Relaxed structures: KHgSb

In KHgSb, one Hg atom in 8 was replaced by Ag or In. All runs used one cell of 24 atoms, in which the atoms and the lattice relaxed.

KHgSb (P-6m2), relaxed in PBE (VASP):
{"group": "P-6m2", "cell": {"a": 4.879, "c": 5.397}, "sites": [["Hg", "1d", "1/3", "2/3", 0.5], ["K", "1a", 0, 0, 0], ["Sb", "1f", "2/3", "1/3", 0.5]]}

Ag substituting for Hg in KHgSb (P-6m2), 1 in 8, relaxed in PBE (VASP):
{"group": "P-6m2", "cell": {"a": 9.696, "c": 10.823}, "sites": [["Ag", "1a", 0, 0, 0], ["Hg", "1b", 0, 0, 0.5], ["Hg", "3j", 0.0056, 0.5028, 0], ["Hg", "3k", 0.5001, 0.0003, 0.5], ["K", "2h", "1/3", "2/3", 0.2462], ["K", "6n", 0.3296, 0.1648, 0.2466], ["Sb", "1e", "2/3", "1/3", 0], ["Sb", "1f", "2/3", "1/3", 0.5], ["Sb", "3j", 0.1623, 0.3246, 0], ["Sb", "3k", 0.1668, 0.3335, 0.5]]}

In substituting for Hg in KHgSb (P-6m2), 1 in 8, relaxed in PBE (VASP):
{"group": "P-6m2", "cell": {"a": 9.828, "c": 10.767}, "sites": [["Hg", "1b", 0, 0, 0.5], ["Hg", "3j", 0.5015, 0.003, 0], ["Hg", "3k", 0.0007, 0.5004, 0.5], ["In", "1a", 0, 0, 0], ["K", "2h", "1/3", "2/3", 0.2517], ["K", "6n", 0.3379, 0.169, 0.2547], ["Sb", "1e", "2/3", "1/3", 0], ["Sb", "1f", "2/3", "1/3", 0.5], ["Sb", "3j", 0.1671, 0.3342, 0], ["Sb", "3k", 0.1667, 0.3334, 0.5]]}
